Relaxed structures: W8Cr

One point defect at a time was put into W8Cr: W vacancy (14-fold site); Cr-on-W antisite (14-fold site). The perfect cell has 27 atoms. Its lattice was held, and the atoms relaxed.

A neutral W vacancy (14-fold site) in W8Cr (I4/mmm), 27-atom cell, relaxed in r2SCAN:
{"group": "Fmm2", "cell": {"a": 9.434, "b": 13.307, "c": 13.307}, "sites": [["Cr", "4a", 0, 0, 0.6673], ["Cr", "8d", 0.1702, 0, 0.1691], ["W", "4a", 0, 0, 0.3293], ["W", "8c", 0, 0.1616, 0.1654], ["W", "8c", 0, 0.1655, 0.8328], ["W", "8c", 0, 0.1668, 0.5006], ["W", "8d", 0.1656, 0, 0.8305], ["W", "8d", 0.1682, 0, 0.5028], ["W", "16e", 0.1655, 0.1643, 0.0008], ["W", "16e", 0.1673, 0.1634, 0.6657], ["W", "16e", 0.1676, 0.1658, 0.333]]}

A neutral W vacancy (14-fold site) in W8Cr (I4/mmm), 27-atom cell, relaxed in PBEsol:
{"group": "Fmm2", "cell": {"a": 9.397, "b": 13.239, "c": 13.239}, "sites": [["Cr", "4a", 0, 0, 0.6673], ["Cr", "8d", 0.1698, 0, 0.1688], ["W", "4a", 0, 0, 0.3295], ["W", "8c", 0, 0.1617, 0.1654], ["W", "8c", 0, 0.1654, 0.8329], ["W", "8c", 0, 0.1668, 0.5006], ["W", "8d", 0.1655, 0, 0.8308], ["W", "8d", 0.1683, 0, 0.5027], ["W", "16e", 0.1655, 0.1642, 0.0008], ["W", "16e", 0.1673, 0.1635, 0.6658], ["W", "16e", 0.1676, 0.1657, 0.3329]]}

A neutral W vacancy (14-fold site) in W8Cr (I4/mmm), 27-atom cell, relaxed in r2SCAN+rVV10:
{"group": "Fmm2", "cell": {"a": 9.412, "b": 13.274, "c": 13.274}, "sites": [["Cr", "4a", 0, 0, 0.6673], ["Cr", "8d", 0.17, 0, 0.169], ["W", "4a", 0, 0, 0.3293], ["W", "8c", 0, 0.1615, 0.1654], ["W", "8c", 0, 0.1655, 0.8328], ["W", "8c", 0, 0.1668, 0.5006], ["W", "8d", 0.1656, 0, 0.8305], ["W", "8d", 0.1683, 0, 0.5029], ["W", "16e", 0.1653, 0.1642, 0.0008], ["W", "16e", 0.1673, 0.1635, 0.6657], ["W", "16e", 0.1676, 0.1658, 0.333]]}

A neutral Cr-on-W antisite (14-fold site) in W8Cr (I4/mmm), 27-atom cell, relaxed in r2SCAN:
{"group": "Fmm2", "cell": {"a": 9.434, "b": 13.307, "c": 13.307}, "sites": [["Cr", "4a", 0, 0, 0.0013], ["Cr", "4a", 0, 0, 0.667], ["Cr", "8d", 0.1656, 0, 0.1658], ["W", "4a", 0, 0, 0.3304], ["W", "8c", 0, 0.1626, 0.166], ["W", "8c", 0, 0.1655, 0.8328], ["W", "8c", 0, 0.1662, 0.501], ["W", "8d", 0.1653, 0, 0.8319], ["W", "8d", 0.1678, 0, 0.5029], ["W", "16e", 0.165, 0.164, 0.001], ["W", "16e", 0.167, 0.1638, 0.6665], ["W", "16e", 0.167, 0.1656, 0.3327]]}

A neutral Cr-on-W antisite (14-fold site) in W8Cr (I4/mmm), 27-atom cell, relaxed in PBEsol:
{"group": "Fmm2", "cell": {"a": 9.397, "b": 13.239, "c": 13.239}, "sites": [["Cr", "4a", 0, 0, 0.0012], ["Cr", "4a", 0, 0, 0.6671], ["Cr", "8d", 0.1656, 0, 0.1659], ["W", "4a", 0, 0, 0.3305], ["W", "8c", 0, 0.1625, 0.166], ["W", "8c", 0, 0.1654, 0.8328], ["W", "8c", 0, 0.1661, 0.501], ["W", "8d", 0.1653, 0, 0.8319], ["W", "8d", 0.1678, 0, 0.5029], ["W", "16e", 0.1651, 0.164, 0.001], ["W", "16e", 0.167, 0.1638, 0.6665], ["W", "16e", 0.167, 0.1656, 0.3327]]}

A neutral Cr-on-W antisite (14-fold site) in W8Cr (I4/mmm), 27-atom cell, relaxed in r2SCAN+rVV10:
{"group": "Fmm2", "cell": {"a": 9.412, "b": 13.274, "c": 13.274}, "sites": [["Cr", "4a", 0, 0, 0.0014], ["Cr", "4a", 0, 0, 0.667], ["Cr", "8d", 0.1655, 0, 0.1658], ["W", "4a", 0, 0, 0.3304], ["W", "8c", 0, 0.1625, 0.166], ["W", "8c", 0, 0.1655, 0.8328], ["W", "8c", 0, 0.1662, 0.5009], ["W", "8d", 0.1653, 0, 0.8319], ["W", "8d", 0.1678, 0, 0.503], ["W", "16e", 0.165, 0.164, 0.001], ["W", "16e", 0.167, 0.1638, 0.6665], ["W", "16e", 0.167, 0.1657, 0.3327]]}
